Relaxed structures: Ag4InSnSb2

In Ag4InSnSb2, every In atom was replaced by Al or Au. Each began in the structure of Ag4InSnSb2, and the atoms and the lattice relaxed within its symmetry.

Ag4InSnSb2 (P-4m2), unstable to distortion according to a learned potential, relaxed in r2SCAN (VASP):
{"group": "P-4m2", "cell": {"a": 4.354, "c": 9.268}, "sites": [["Ag", "1b", 0.5, 0.5, 0], ["Ag", "1c", 0.5, 0.5, 0.5], ["Ag", "2g", 0, 0.5, 0.2349], ["In", "1a", 0, 0, 0], ["Sb", "2g", 0, 0.5, 0.7504], ["Sn", "1d", 0, 0, 0.5]]}

Ag4InSnSb2 (P-4m2), unstable to distortion according to a learned potential, relaxed in rMS-RPBEl (VASP):
{"group": "P-4m2", "cell": {"a": 4.335, "c": 9.216}, "sites": [["Ag", "1b", 0.5, 0.5, 0], ["Ag", "1c", 0.5, 0.5, 0.5], ["Ag", "2g", 0, 0.5, 0.2457], ["In", "1a", 0, 0, 0], ["Sb", "2g", 0, 0.5, 0.755], ["Sn", "1d", 0, 0, 0.5]]}

Ag4AlSnSb2 (P-4m2), unstable to distortion according to a learned potential, relaxed in r2SCAN (VASP):
{"group": "P-4m2", "cell": {"a": 4.239, "c": 9.696}, "sites": [["Ag", "1b", 0.5, 0.5, 0], ["Ag", "1c", 0.5, 0.5, 0.5], ["Ag", "2g", 0, 0.5, 0.2939], ["Al", "1a", 0, 0, 0], ["Sb", "2g", 0, 0.5, 0.8021], ["Sn", "1d", 0, 0, 0.5]]}

Ag4AlSnSb2 (P-4m2), unstable to distortion according to a learned potential, relaxed in rMS-RPBEl (VASP):
{"group": "P-4m2", "cell": {"a": 4.27, "c": 9.1}, "sites": [["Ag", "1b", 0.5, 0.5, 0], ["Ag", "1c", 0.5, 0.5, 0.5], ["Ag", "2g", 0, 0.5, 0.2538], ["Al", "1a", 0, 0, 0], ["Sb", "2g", 0, 0.5, 0.7783], ["Sn", "1d", 0, 0, 0.5]]}

Ag4AuSnSb2 (P-4m2), relaxed in rMS-RPBEl (VASP):
{"group": "P-4m2", "cell": {"a": 4.291, "c": 8.867}, "sites": [["Ag", "1b", 0.5, 0.5, 0], ["Ag", "1c", 0.5, 0.5, 0.5], ["Ag", "2g", 0, 0.5, 0.2487], ["Au", "1a", 0, 0, 0], ["Sb", "2g", 0, 0.5, 0.7774], ["Sn", "1d", 0, 0, 0.5]]}

Ag4AlSnSb2 (P-4m2), held on the lattice of Ag4InSnSb2, relaxed in PBEsol (VASP):
{"group": "P-4m2", "cell": {"a": 4.288, "c": 9.166}, "sites": [["Ag", "1b", 0.5, 0.5, 0], ["Ag", "1c", 0.5, 0.5, 0.5], ["Ag", "2g", 0, 0.5, 0.2696], ["Al", "1a", 0, 0, 0], ["Sb", "2g", 0, 0.5, 0.7853], ["Sn", "1d", 0, 0, 0.5]]}

Ag4AlSnSb2 (P-4m2), held on the lattice of Ag4InSnSb2, relaxed in r2SCAN (VASP):
{"group": "P-4m2", "cell": {"a": 4.309, "c": 9.711}, "sites": [["Ag", "1b", 0.5, 0.5, 0], ["Ag", "1c", 0.5, 0.5, 0.5], ["Ag", "2g", 0, 0.5, 0.2981], ["Al", "1a", 0, 0, 0], ["Sb", "2g", 0, 0.5, 0.8047], ["Sn", "1d", 0, 0, 0.5]]}

Ag4AlSnSb2 (P-4m2), held on the lattice of Ag4InSnSb2, relaxed in rMS-RPBEl (VASP):
{"group": "P-4m2", "cell": {"a": 4.334, "c": 9.224}, "sites": [["Ag", "1b", 0.5, 0.5, 0], ["Ag", "1c", 0.5, 0.5, 0.5], ["Ag", "2g", 0, 0.5, 0.2652], ["Al", "1a", 0, 0, 0], ["Sb", "2g", 0, 0.5, 0.7843], ["Sn", "1d", 0, 0, 0.5]]}
